Relaxed structures: Mg3Zn2O5

In Mg3Zn2O5, one Mg atom in 12 (site 1 of 2) was replaced by Cu, Ga or Ag. All runs used one cell of 40 atoms, in which the atoms and the lattice relaxed.

Cu substituting for Mg (site 1 of 2) in Mg3Zn2O5 (R-3m), 1 in 12, spin-polarized, relaxed in PBE (VASP):
{"group": "R3m", "cell": {"a": 6.06, "c": 37.132}, "sites": [["Cu", "3a", 0, 0, 0.1012], ["Mg", "3a", 0, 0, 0.5008], ["Mg", "3a", 0, 0, 0.8991], ["Mg", "9b", 0.0004, 0.5002, 0.8993], ["Mg", "9b", 0.0004, 0.5002, 0.1008], ["Mg", "9b", 0.1671, 0.3342, 0.8331], ["O", "3a", 0, 0, 0.0001], ["O", "3a", 0, 0, 0.1995], ["O", "3a", 0, 0, 0.4019], ["O", "3a", 0, 0, 0.5981], ["O", "3a", 0, 0, 0.8003], ["O", "9b", 0.0002, 0.5001, 0.9999], ["O", "9b", 0.0045, 0.5023, 0.4014], ["O", "9b", 0.1667, 0.3334, 0.9314], ["O", "9b", 0.1668, 0.3337, 0.5331], ["O", "9b", 0.1695, 0.339, 0.1343], ["Zn", "3a", 0, 0, 0.2993], ["Zn", "3a", 0, 0, 0.6998], ["Zn", "9b", 0.0007, 0.5004, 0.701], ["Zn", "9b", 0.167, 0.3339, 0.6325]]}

Ga substituting for Mg (site 1 of 2) in Mg3Zn2O5 (R-3m), 1 in 12, relaxed in PBE (VASP):
{"group": "R3m", "cell": {"a": 6.086, "c": 37.368}, "sites": [["Ga", "3a", 0, 0, 0.1007], ["Mg", "3a", 0, 0, 0.5011], ["Mg", "3a", 0, 0, 0.8994], ["Mg", "9b", 0.0003, 0.5002, 0.8995], ["Mg", "9b", 0.0017, 0.5009, 0.5006], ["Mg", "9b", 0.1669, 0.3339, 0.4339], ["O", "3a", 0, 0, 0.0004], ["O", "3a", 0, 0, 0.1993], ["O", "3a", 0, 0, 0.4027], ["O", "3a", 0, 0, 0.5975], ["O", "3a", 0, 0, 0.8007], ["O", "9b", 0.0003, 0.5002, 0.5974], ["O", "9b", 0.0005, 0.5002, 0], ["O", "9b", 0.0005, 0.5003, 0.1992], ["O", "9b", 0.003, 0.5015, 0.8006], ["O", "9b", 0.1713, 0.3426, 0.7372], ["Zn", "3a", 0, 0, 0.2987], ["Zn", "3a", 0, 0, 0.6983], ["Zn", "9b", 0.1673, 0.3346, 0.6322], ["Zn", "9b", 0.1679, 0.3358, 0.0332]]}

Ag substituting for Mg (site 1 of 2) in Mg3Zn2O5 (R-3m), 1 in 12, spin-polarized, relaxed in PBE (VASP):
{"group": "R3m", "cell": {"a": 6.098, "c": 37.346}, "sites": [["Ag", "3a", 0, 0, 0.1006], ["Mg", "3a", 0, 0, 0.5021], ["Mg", "3a", 0, 0, 0.8995], ["Mg", "9b", 0.0001, 0.5001, 0.5005], ["Mg", "9b", 0.0005, 0.5002, 0.8996], ["Mg", "9b", 0.0009, 0.5004, 0.101], ["O", "3a", 0, 0, 0.0001], ["O", "3a", 0, 0, 0.1998], ["O", "3a", 0, 0, 0.402], ["O", "3a", 0, 0, 0.5982], ["O", "3a", 0, 0, 0.8004], ["O", "9b", 0.0001, 0.5, 0.5982], ["O", "9b", 0.0021, 0.5011, 0.9991], ["O", "9b", 0.0199, 0.51, 0.3993], ["O", "9b", 0.1675, 0.335, 0.5339], ["O", "9b", 0.1755, 0.351, 0.136], ["Zn", "3a", 0, 0, 0.2989], ["Zn", "3a", 0, 0, 0.6982], ["Zn", "9b", 0.1672, 0.3345, 0.6323], ["Zn", "9b", 0.1673, 0.3346, 0.0336]]}
